Monoclinic HfNbS4 from first principles

The starting structure is that of HfS2 (P-3m1), with half of the Hf replaced by Nb in one ordered arrangement.

How was it computed?
Structure relaxed by PBE+D3(BJ) in the program VASP.

Computing times, on virtual CPUs of a shared server
Method | k-points | One run
PBE+D3(BJ) (VASP) | 6×10×6 | 3.1 min on 1 CPU
One run is the wall time to compute the 6-atom cell from scratch, at fixed geometry with those k-points, plus any analysis of its bands, orbitals and charges, which differs between methods.

The density of states is a broadened average over interpolated bands, and can be 20% or more from the value at the Fermi level itself. The formation energy's elemental references include the S8 molecule.

Where are the atoms?
{"space_group": "P2/m (No. 10)", "abc_angstrom": [5.725, 3.44, 5.995], "angles": [90, 90.16, 90], "sites": [["S", "2n", 0.737, 0.5, 0.1609], ["S", "2m", 0.2647, 0, 0.327], ["Nb", "1a", 0, 0, 0], ["Hf", "1f", 0, 0.5, 0.5]]}

What does the calculation predict?
Formation energy (eV/atom): PBE+D3(BJ) gives −1.376
Volume per atom (Å³): PBE+D3(BJ) gives 19.68
Density of states at E_F (states/eV per atom): PBE+D3(BJ) gives 0.39
Highest phonon at Γ (cm⁻¹): PBE+D3(BJ) gives 363

It has no band gap in PBE+D3(BJ), and the states at the Fermi level are mainly Nb d and S p.

What is known of its stability?
At 0 K, PBE+D3(BJ) finds no imaginary vibration at the zone centre.